Orthorhombic Ba2NiSi2O7 from first principles

The starting structure is that of Sr2CoGe2O7 (P-421m), with Co replaced by Ni, Ge replaced by Si, and Sr replaced by Ba.

VASP relaxed the atoms and the lattice in PBE+U, with PBE PAW potentials (O, Si, Ni_pv, Ba_sv_GW), a 520 eV cutoff, Gaussian smearing of 0.05 eV, U = 6.2 eV on Ni d and 3×3×4 k-points along the computed cell's own vectors. r2SCAN was run once at that geometry, with no U, from the same starting spins. The spins are collinear and spin–orbit coupling is left out, so no moment has an orbital part. An atom's moment is the part within a sphere round it, so the atoms' moments needn't add up to the cell's. In a test, such moments on V to Ni lay typically 0.2 to 0.4 μB from measured ordered moments. In a test, a search of spin orders like the one below ended with antiparallel spins for three in four known antiferromagnets, and with parallel ones for seven in eight ferromagnets.

Computing times, on virtual CPUs of a shared server
Method | k-points | Work | Runs | Total CPU time
PBE+U (VASP) | 3×3×4 | 1 cell of 24 atoms, relaxed | 11 | 9.1 h
r2SCAN (VASP) | 3×3×4 | 1 cell of 24 atoms, fixed geometry | 1 | 1.7 h
A total includes any relaxation, mostly from another method's geometry, and further runs for band edges, spin states, other properties or references, whose cells and meshes can differ.

The PBE+U formation energy is against the pure elements, each relaxed by the same method but with no U on Ni. It includes the fitted corrections of Wang et al. (2021) that the Materials Project uses: −0.687 eV for each O and −2.541 eV for each Ni. In a test on known compounds, such values lay typically 0.05 eV per atom from measured enthalpies, and over 0.18 in one case of ten. It doesn't show whether the crystal is stable against other compounds.

The crystal is orthorhombic (P21212). Its 24-atom cell in extended XYZ format, in Å:
24
Lattice="8.2179 0 0 0 8.3953 0 0 0 5.4247" pbc="T T T"
O 4.107 8.391 3.461
O 8.216 4.193 1.957
O 1.194 3.086 4.116
O 5.303 1.103 1.301
O 7.021 5.301 4.116
O 2.912 7.284 1.301
O 4.782 2.517 3.631
O 0.673 1.672 1.786
O 3.432 5.87 3.631
O 7.541 6.715 1.786
O 5.675 4.822 1.742
O 1.566 7.762 3.676
O 2.54 3.565 1.742
O 6.649 0.625 3.676
Si 1.152 3.083 2.496
Si 5.261 1.106 2.921
Si 7.062 5.303 2.496
Si 2.953 7.281 2.921
Ni 8.216 8.391 2.619
Ni 4.107 4.193 2.798
Ba 5.455 6.977 0.049
Ba 1.346 5.607 5.369
Ba 2.76 1.409 0.049
Ba 6.869 2.78 5.369

Spin moments in μB, in the same order of atoms:
PBE+U: 0.00 0.00 0.00 0.00 0.00 0.00 0.02 0.02 0.02 0.02 0.03 0.03 0.03 0.03 0.00 0.00 0.00 0.00 1.81 1.81 0.00 0.00 0.00 0.00
r2SCAN: 0.00 0.00 0.00 0.00 0.00 0.00 0.04 0.04 0.04 0.04 0.05 0.05 0.05 0.05 0.00 0.00 0.00 0.00 1.70 1.70 0.00 0.00 0.00 0.00

Property | Method and value
Net spin moment of the 24-atom cell | PBE+U gives 4.00 μB, r2SCAN gives 4.01 μB
Formation energy | PBE+U gives −3.048 eV/atom
Volume | PBE+U gives 15.59 Å³ per atom

In PBE+U the state given has parallel spins, and a gap at the computed k-points. Its spins started with sizes of 3 μB on Ni. The crystal was first relaxed from a start with parallel spins, and one other pattern of signs was then tried at that geometry. The first state was taken further. The other had antiparallel spins that cancel, and lay 74 meV per atom of Ni above it. An order that wasn't tried may lie lower. While the symmetry was kept, the lowest of these states had partly filled d levels and no gap. So it was relaxed again with no symmetry, which lets the d orbitals fill otherwise. That lowered it by 105 meV per atom, and gave the structure and values here. The orders weren't compared again. Any distortions of under 0.02 Å were then averaged out. The crystal started in the space group P-421m and ended in P21212. That change may belong to this one state at 0 K, and need not be seen in a sample.